RuIrGeTi (P4mm)

RuIrGeTi was derived from RuIrGeSi (P4mm; itself made from RuSi by substitution) by replacing Si by Ti.

We optimised the atoms and lattice with plane-wave r2SCAN, keeping the symmetry. For comparison we relaxed it with PBEsol.

Computing times, on virtual CPUs of a shared Intel Xeon (Granite Rapids) server
Method | k-points | One run
r2SCAN | 14×14×6 | 3 min on 1 CPU
PBEsol | 14×14×6 | 68 s on 1 CPU
One run is the wall time to compute the 4-atom cell from scratch, at fixed geometry with those k-points, plus any analysis of its bands, orbitals and charges, which differs between methods.

A machine-learned potential finds that this structure, once disturbed, distorts and gains at least 8 meV per atom. The plasma energy is the unscreened one, from the bands' slopes on the Fermi surface, which was sampled on a fine grid of its own, and not on the k-mesh. It is not the plasmon's energy, which is shifted by transitions between bands. Among metals that have been measured, Drude fits to optical data mostly come within 10% of such values for simple and noble metals. They are up to about 40% lower for transition metals and their compounds, and lower still for strongly correlated ones. The mean over directions is a root mean square, and can be far from the value in any one direction: here the values in the basal plane and along c differ by a factor of up to 1.9. Spin-orbit coupling can matter with Ir: in tests on metals with 5d elements, it lowered the plasma energy by 5% typically and 17% at most. The product ρλ of resistivity and mean free path follows from the Fermi surface alone, which was sampled on a fine grid of its own, and not on the k-mesh. It assumes one mean free path λ for all electrons, and gives neither ρ nor λ by itself. The smaller it is, the less resistivity a thin film's or wire's surfaces add. As a guide to real films it is rough: among metals that have been measured, fits to resistivity against thickness match it for some, and are larger for most, at times tenfold. The mean over directions is a harmonic one, and can be far from the value in any one direction: here the values in the basal plane and along c differ by a factor of up to 3.9. Spin-orbit coupling can matter with Ir: in tests on W and Pt, it raised ρλ by 10 to 25%.

The crystal is tetragonal, P4mm (No. 99), with a = 3.151 Å, c = 5.796 Å. Its sites are Ti 1b (1/2, 1/2, 0.754); Ge 1b (1/2, 1/2, 0.255); Ru 1a (0, 0, 0.491); Ir 1a (0, 0, 0.999).

Formation energy (eV/atom): r2SCAN gives −0.520, PBEsol gives −0.506
Volume per atom (Å³): r2SCAN gives 14.38, PBEsol gives 14.19
Drude plasma energy (mean over directions), in eV: r2SCAN gives 3.68, PBEsol gives 3.68
Resistivity times mean free path, ρλ (mean over directions), in 10⁻¹⁶ Ω m²: r2SCAN gives 12.7, PBEsol gives 11.7

It has no band gap in r2SCAN, and the states at the Fermi level are mainly Ir d, Ru d and Ti d.

At 0 K, PBEsol finds it unstable against strain.